Relaxed structures: Fe2CoPd

Shear strain was applied to Fe2CoPd between [100] and [001]. The strain is the decrease of the right angle between them, in hundredths of a radian. Only the atoms relaxed in the strained cells.

Fe2CoPd (P4/mmm), spin-polarized, relaxed in AM05 (Quantum ESPRESSO):
{"group": "P4/mmm", "cell": {"a": 3.677, "c": 3.568}, "sites": [["Co", "1d", 0.5, 0.5, 0.5], ["Fe", "2f", 0, 0.5, 0], ["Pd", "1b", 0, 0, 0.5]]}

Fe2CoPd (P4/mmm), spin-polarized, relaxed in r2SCAN (VASP) (doubtful: it relaxed to a cell whose proportions differ from the given one's by over 8%):
{"group": "P4/mmm", "cell": {"a": 3.917, "c": 3.325}, "sites": [["Co", "1d", 0.5, 0.5, 0.5], ["Fe", "2f", 0, 0.5, 0], ["Pd", "1b", 0, 0, 0.5]]}

Fe2CoPd (P4/mmm), +1.5% shear strain between [100] and [001], spin-polarized, relaxed in PBEsol (VASP):
{"group": "P2/m", "cell": {"a": 3.565, "b": 3.679, "c": 3.679, "beta": 90.86}, "sites": [["Co", "1h", 0.5, 0.5, 0.5], ["Fe", "1b", 0, 0.5, 0], ["Fe", "1c", 0, 0, 0.5], ["Pd", "1d", 0.5, 0, 0]]}

Fe2CoPd (P4/mmm), +1.5% shear strain between [100] and [001], spin-polarized, relaxed in r2SCAN (VASP) (doubtful: it relaxed to a cell whose proportions differ from the given one's by over 8%):
{"group": "P2/m", "cell": {"a": 3.324, "b": 3.916, "c": 3.916, "beta": 90.87}, "sites": [["Co", "1h", 0.5, 0.5, 0.5], ["Fe", "1b", 0, 0.5, 0], ["Fe", "1c", 0, 0, 0.5], ["Pd", "1d", 0.5, 0, 0]]}

Fe2CoPd (P4/mmm), +3% shear strain between [100] and [001], spin-polarized, relaxed in PBEsol (VASP):
{"group": "P2/m", "cell": {"a": 3.565, "b": 3.679, "c": 3.679, "beta": 91.72}, "sites": [["Co", "1h", 0.5, 0.5, 0.5], ["Fe", "1b", 0, 0.5, 0], ["Fe", "1c", 0, 0, 0.5], ["Pd", "1d", 0.5, 0, 0]]}

Fe2CoPd (P4/mmm), +3% shear strain between [100] and [001], spin-polarized, relaxed in r2SCAN (VASP):
{"group": "P2/m", "cell": {"a": 3.325, "b": 3.916, "c": 3.916, "beta": 91.73}, "sites": [["Co", "1h", 0.5, 0.5, 0.5], ["Fe", "1b", 0, 0.5, 0], ["Fe", "1c", 0, 0, 0.5], ["Pd", "1d", 0.5, 0, 0]]}

Fe2CoPd (P4/mmm), +4.5% shear strain between [100] and [001], spin-polarized, relaxed in PBEsol (VASP):
{"group": "P2/m", "cell": {"a": 3.566, "b": 3.679, "c": 3.68, "beta": 92.58}, "sites": [["Co", "1h", 0.5, 0.5, 0.5], ["Fe", "1b", 0, 0.5, 0], ["Fe", "1c", 0, 0, 0.5], ["Pd", "1d", 0.5, 0, 0]]}

Fe2CoPd (P4/mmm), +4.5% shear strain between [100] and [001], spin-polarized, relaxed in AM05 (Quantum ESPRESSO):
{"group": "P2/m", "cell": {"a": 3.569, "b": 3.677, "c": 3.678, "beta": 92.58}, "sites": [["Co", "1h", 0.5, 0.5, 0.5], ["Fe", "1b", 0, 0.5, 0], ["Fe", "1c", 0, 0, 0.5], ["Pd", "1d", 0.5, 0, 0]]}

Fe2CoPd (P4/mmm), +4.5% shear strain between [100] and [001], spin-polarized, relaxed in r2SCAN (VASP):
{"group": "P2/m", "cell": {"a": 3.325, "b": 3.916, "c": 3.916, "beta": 92.6}, "sites": [["Co", "1h", 0.5, 0.5, 0.5], ["Fe", "1b", 0, 0.5, 0], ["Fe", "1c", 0, 0, 0.5], ["Pd", "1d", 0.5, 0, 0]]}
